Relaxed structures: CoPtNi2Si4

The amount of Ga in CoPtNi2Si4 was varied, by putting it in place of one Si atom (site 2 of 4) in cells of 32, 16 and 8 atoms. In each cell the atoms and the lattice relaxed.

CoPtNi2Si4 (Pm), relaxed in r2SCAN+rVV10 (VASP):
{"group": "Pm", "cell": {"a": 5.174, "b": 3.36, "c": 5.772, "beta": 90.14}, "sites": [["Co", "1b", 0.9954, 0.5, 0.8029], ["Ni", "1a", 0.503, 0, 0.3114], ["Ni", "1b", 0.4885, 0.5, 0.6926], ["Pt", "1a", 0.0033, 0, 0.1908], ["Si", "1a", 0.1796, 0, 0.5937], ["Si", "1a", 0.684, 0, 0.8997], ["Si", "1b", 0.3313, 0.5, 0.0687], ["Si", "1b", 0.8149, 0.5, 0.4401]]}

Ga substituting for Si (site 2 of 4) in CoPtNi2Si4 (Pm), 6.25% Ga, relaxed in r2SCAN (VASP):
32
Lattice="-5.1999 0 5.8164 5.2171 0 5.8326 -5.2085 6.6933 -0.0081" pbc="T T T"
Ni -2.667 1.669 1.782
Ni -2.625 4.967 1.768
Ga 0.973 0 2.329
Si -4.261 3.359 2.392
Si -0.959 1.658 3.239
Si -6.167 5.036 3.231
Ni -2.598 0 4.017
Ni -2.58 3.351 4.015
Ni 2.658 0 4.091
Pt -0.009 0 4.741
Pt 0.025 3.324 4.696
Pt -5.183 3.369 4.688
Si -3.494 1.681 5.437
Si 1.717 1.654 5.438
Si -8.703 5.012 5.428
Si -3.492 5.039 5.43
Si -6.868 3.338 6.341
Si -1.659 3.355 6.349
Si -1.619 0 6.447
Si 3.627 0 6.44
Co -5.264 1.773 6.926
Co -0.056 4.92 6.934
Co -0.005 1.711 6.99
Co -5.213 4.983 6.982
Ni -2.616 1.727 7.593
Ni -2.658 5.024 7.606
Si 0.938 0 8.189
Si -4.252 3.335 8.216
Si -0.946 1.677 9.085
Si -6.155 5.016 9.077
Ni -2.571 3.342 9.839
Pt 0.038 0 10.535

Ga substituting for Si (site 2 of 4) in CoPtNi2Si4 (Pm), 6.25% Ga, relaxed in PBEsol (VASP):
32
Lattice="-5.1963 0 5.7859 5.2216 0 5.8091 -5.2089 6.667 -0.0116" pbc="T T T"
Ni -2.676 1.663 1.78
Ni -2.632 4.949 1.771
Ga 0.97 0 2.314
Si -4.256 3.347 2.373
Si -0.964 1.65 3.229
Si -6.173 5.017 3.217
Ni -2.593 0 3.982
Ni -2.571 3.336 3.985
Ni 2.667 0 4.054
Pt -0.002 0 4.727
Pt 0.035 3.31 4.68
Pt -5.174 3.357 4.668
Si 1.725 1.647 5.404
Si -3.486 1.673 5.401
Si -8.695 4.994 5.39
Si -3.484 5.02 5.393
Si -6.862 3.327 6.317
Si -1.654 3.34 6.329
Si -1.605 0 6.437
Si 3.635 0 6.424
Co -0.005 1.711 6.948
Co -5.264 1.767 6.883
Co -0.055 4.9 6.894
Co -5.214 4.956 6.937
Ni -2.619 1.718 7.568
Ni -2.663 5.004 7.577
Si 0.943 0 8.14
Si -4.243 3.32 8.171
Si -0.944 1.671 9.049
Si -6.153 4.996 9.038
Ni -2.558 3.331 9.783
Pt 0.051 0 10.492

Ga substituting for Si (site 2 of 4) in CoPtNi2Si4 (Pm), 12.5% Ga, relaxed in r2SCAN (VASP):
16
Lattice="-5.2396 3.3127 -0.0097 5.2396 3.3127 0.0097 -0.0104 -3.3127 -5.8867" pbc="T T T"
Si -1.736 0 -5.354
Si 3.683 0 -5.276
Co -0.07 -1.495 -4.75
Co -0.07 1.495 -4.75
Ni 2.584 1.588 -4.095
Ni -2.656 1.725 -4.104
Ga 0.956 3.313 -3.541
Si 0.963 0 -3.419
Si -0.971 1.64 -2.617
Si 4.269 1.673 -2.607
Ni -2.617 3.313 -1.794
Ni 2.66 3.313 -1.766
Pt -0.034 3.313 -1.151
Pt 0.034 0 -1.111
Si 1.701 1.706 -0.369
Si 1.701 4.919 -0.369

Ga substituting for Si (site 2 of 4) in CoPtNi2Si4 (Pm), 12.5% Ga, relaxed in PBEsol (VASP):
16
Lattice="-5.2601 3.2785 -0.0134 5.2601 3.2785 0.0134 -0.0145 -3.2785 -5.8701" pbc="T T T"
Si -1.752 0 -5.34
Si 3.706 0 -5.247
Co -0.076 -1.466 -4.744
Co -0.076 1.466 -4.744
Ni 2.584 1.566 -4.069
Ni -2.676 1.712 -4.082
Ga 0.954 3.278 -3.537
Si 0.969 0 -3.399
Si -0.983 1.619 -2.61
Si 4.277 1.659 -2.597
Ni -2.624 3.278 -1.797
Ni 2.674 3.278 -1.784
Pt 0.043 0 -1.096
Pt -0.037 3.278 -1.148
Si 1.71 1.698 -0.37
Si 1.71 4.859 -0.37

Ga substituting for Si (site 2 of 4) in CoPtNi2Si4 (Pm), 25% Ga, relaxed in r2SCAN (VASP):
8
Lattice="0 -3.3403 0 -5.2298 0 -0.0059 -0.006 0 -5.937" pbc="T T T"
Si -1.636 0 -5.369
Co -0.101 -1.67 -4.816
Ni -2.626 -1.67 -4.175
Ga -4.25 0 -3.518
Si -0.966 -1.67 -2.639
Ni -2.576 0 -1.735
Pt -0.005 0 -1.138
Si -3.554 -1.67 -0.377

Ga substituting for Si (site 2 of 4) in CoPtNi2Si4 (Pm), 25% Ga, relaxed in PBEsol (VASP):
8
Lattice="0 -3.267 0 -5.2917 0 -0.0114 -0.0123 0 -5.93" pbc="T T T"
Si -1.668 0 -5.378
Co -0.109 -1.633 -4.821
Ni -2.66 -1.633 -4.148
Ga -4.301 0 -3.501
Si -0.987 -1.633 -2.646
Ni -2.602 0 -1.761
Pt -0.004 0 -1.126
Si -3.593 -1.633 -0.373

Ga substituting for Si (site 2 of 4) in CoPtNi2Si4 (Pm), 25% Ga, relaxed in r2SCAN+rVV10 (VASP):
8
Lattice="0 -3.3071 0 -5.2466 0 -0.0081 -0.0085 0 -5.9322" pbc="T T T"
Si -1.649 0 -5.373
Co -0.103 -1.654 -4.815
Ni -2.636 -1.654 -4.162
Ga -4.265 0 -3.509
Si -0.97 -1.654 -2.643
Ni -2.584 0 -1.745
Pt -0.005 0 -1.134
Si -3.562 -1.654 -0.373
